Relaxed structures: AlP

In AlP, a fraction x of the Al atoms was replaced by Ga. Every composition used one cell of 8 atoms with 4 of these sites, and the atoms and the lattice relaxed.

AlP (P42/mnm), relaxed in PBEsol+D3(BJ) (GPAW):
{"group": "P4_2/mnm", "cell": {"a": 6.579, "c": 3.881}, "sites": [["Al", "4f", 0.1722, 0.1722, 0], ["P", "4g", 0.1879, 0.8121, 0]]}

AlP (P42/mnm), relaxed in LDA (CP2K):
{"group": "P4_2/mnm", "cell": {"a": 6.586, "c": 3.865}, "sites": [["Al", "4f", 0.1726, 0.1726, 0], ["P", "4g", 0.1867, 0.8133, 0]]}

Al3GaP4 (Amm2), relaxed in r2SCAN (our DFT code):
{"group": "Amm2", "cell": {"a": 3.888, "b": 9.379, "c": 9.425}, "sites": [["Al", "2a", 0, 0, 0.8268], ["Al", "4e", 0.5, 0.1728, 0.5003], ["Ga", "2a", 0, 0, 0.1734], ["P", "2b", 0.5, 0, 0.3138], ["P", "2b", 0.5, 0, 0.6863], ["P", "4d", 0, 0.1861, 0.9995]]}

Al3GaP4 (Amm2), relaxed in PBEsol (our DFT code):
{"group": "Amm2", "cell": {"a": 3.882, "b": 9.37, "c": 9.415}, "sites": [["Al", "2a", 0, 0, 0.8265], ["Al", "4e", 0.5, 0.1731, 0.5002], ["Ga", "2a", 0, 0, 0.1737], ["P", "2b", 0.5, 0, 0.3139], ["P", "2b", 0.5, 0, 0.6859], ["P", "4d", 0, 0.1855, 0.9998]]}

Al3GaP4 (Amm2), relaxed in PBEsol+D3(BJ) (GPAW):
{"group": "Amm2", "cell": {"a": 3.875, "b": 9.293, "c": 9.359}, "sites": [["Al", "2a", 0, 0, 0.8265], ["Al", "4e", 0.5, 0.1728, 0.5006], ["Ga", "2a", 0, 0, 0.1734], ["P", "2b", 0.5, 0, 0.3144], ["P", "2b", 0.5, 0, 0.6871], ["P", "4d", 0, 0.187, 0.9987]]}

Al3GaP4 (Amm2), relaxed in r2SCAN+D3(BJ) (our DFT code):
{"group": "Amm2", "cell": {"a": 3.877, "b": 9.33, "c": 9.379}, "sites": [["Al", "2a", 0, 0, 0.8269], ["Al", "4e", 0.5, 0.1727, 0.5003], ["Ga", "2a", 0, 0, 0.1733], ["P", "2b", 0.5, 0, 0.3133], ["P", "2b", 0.5, 0, 0.6868], ["P", "4d", 0, 0.1865, 0.9996]]}

AlGaP2 (Pmn21), relaxed in r2SCAN (our DFT code):
{"group": "Pmn2_1", "cell": {"a": 3.878, "b": 6.655, "c": 6.649}, "sites": [["Al", "2a", 0, 0.5752, 0.1729], ["Ga", "2a", 0, 0.9246, 0.8264], ["P", "2a", 0, 0.5651, 0.8144], ["P", "2a", 0, 0.9339, 0.1863]]}

AlGaP2 (Pmn21), relaxed in PBEsol (our DFT code):
{"group": "Pmn2_1", "cell": {"a": 3.871, "b": 6.648, "c": 6.641}, "sites": [["Al", "2a", 0, 0.575, 0.1734], ["Ga", "2a", 0, 0.9249, 0.8261], ["P", "2a", 0, 0.566, 0.8149], ["P", "2a", 0, 0.9339, 0.1856]]}

AlGaP2 (Pmn21), relaxed in PBEsol+D3(BJ) (GPAW):
{"group": "Pmn2_1", "cell": {"a": 3.87, "b": 6.612, "c": 6.606}, "sites": [["Al", "2a", 0, 0.5743, 0.1726], ["Ga", "2a", 0, 0.9244, 0.8263], ["P", "2a", 0, 0.5635, 0.814], ["P", "2a", 0, 0.9324, 0.1872]]}

AlGaP2 (Pmn21), relaxed in r2SCAN+D3(BJ) (our DFT code):
{"group": "Pmn2_1", "cell": {"a": 3.866, "b": 6.624, "c": 6.614}, "sites": [["Al", "2a", 0, 0.575, 0.1726], ["Ga", "2a", 0, 0.9247, 0.8267], ["P", "2a", 0, 0.5651, 0.8137], ["P", "2a", 0, 0.9341, 0.187]]}

AlGaP2 (Pmn21), relaxed in LDA (CP2K):
{"group": "Pmn2_1", "cell": {"a": 3.844, "b": 6.599, "c": 6.593}, "sites": [["Al", "2a", 0, 0.5745, 0.1734], ["Ga", "2a", 0, 0.9252, 0.8259], ["P", "2a", 0, 0.5658, 0.815], ["P", "2a", 0, 0.9331, 0.1856]]}

AlGa3P4 (Amm2), relaxed in r2SCAN (our DFT code):
{"group": "Amm2", "cell": {"a": 3.869, "b": 9.436, "c": 9.385}, "sites": [["Al", "2a", 0, 0, 0.8255], ["Ga", "2a", 0, 0, 0.1747], ["Ga", "4e", 0.5, 0.1751, 0.5003], ["P", "2b", 0.5, 0, 0.3161], ["P", "2b", 0.5, 0, 0.684], ["P", "4d", 0, 0.1844, 0.9996]]}

AlGa3P4 (Amm2), relaxed in PBEsol (our DFT code):
{"group": "Amm2", "cell": {"a": 3.86, "b": 9.423, "c": 9.372}, "sites": [["Al", "2a", 0, 0, 0.8251], ["Ga", "2a", 0, 0, 0.1751], ["Ga", "4e", 0.5, 0.1754, 0.5002], ["P", "2b", 0.5, 0, 0.3167], ["P", "2b", 0.5, 0, 0.6831], ["P", "4d", 0, 0.1839, 0.9998]]}

AlGa3P4 (Amm2), relaxed in PBEsol+D3(BJ) (GPAW):
{"group": "Amm2", "cell": {"a": 3.866, "b": 9.401, "c": 9.329}, "sites": [["Al", "2a", 0, 0, 0.8252], ["Ga", "2a", 0, 0, 0.1746], ["Ga", "4e", 0.5, 0.1752, 0.5006], ["P", "2b", 0.5, 0, 0.3161], ["P", "2b", 0.5, 0, 0.6854], ["P", "4d", 0, 0.1842, 0.9987]]}

AlGa3P4 (Amm2), relaxed in r2SCAN+D3(BJ) (our DFT code):
{"group": "Amm2", "cell": {"a": 3.856, "b": 9.392, "c": 9.335}, "sites": [["Al", "2a", 0, 0, 0.8255], ["Ga", "2a", 0, 0, 0.1747], ["Ga", "4e", 0.5, 0.1751, 0.5002], ["P", "2b", 0.5, 0, 0.3158], ["P", "2b", 0.5, 0, 0.6843], ["P", "4d", 0, 0.1848, 0.9996]]}

GaP (P42/mnm), relaxed in PBEsol+D3(BJ) (GPAW):
{"group": "P4_2/mnm", "cell": {"a": 6.635, "c": 3.861}, "sites": [["Ga", "4f", 0.1758, 0.1758, 0], ["P", "4g", 0.1832, 0.8168, 0]]}

GaP (P42/mnm), relaxed in r2SCAN+D3(BJ) (our DFT code):
{"group": "P4_2/mnm", "cell": {"a": 6.622, "c": 3.846}, "sites": [["Ga", "4f", 0.1757, 0.1757, 0], ["P", "4g", 0.1835, 0.8165, 0]]}

GaP (P42/mnm), relaxed in LDA (CP2K):
{"group": "P4_2/mnm", "cell": {"a": 6.599, "c": 3.823}, "sites": [["Ga", "4f", 0.1765, 0.1765, 0], ["P", "4g", 0.1823, 0.8177, 0]]}
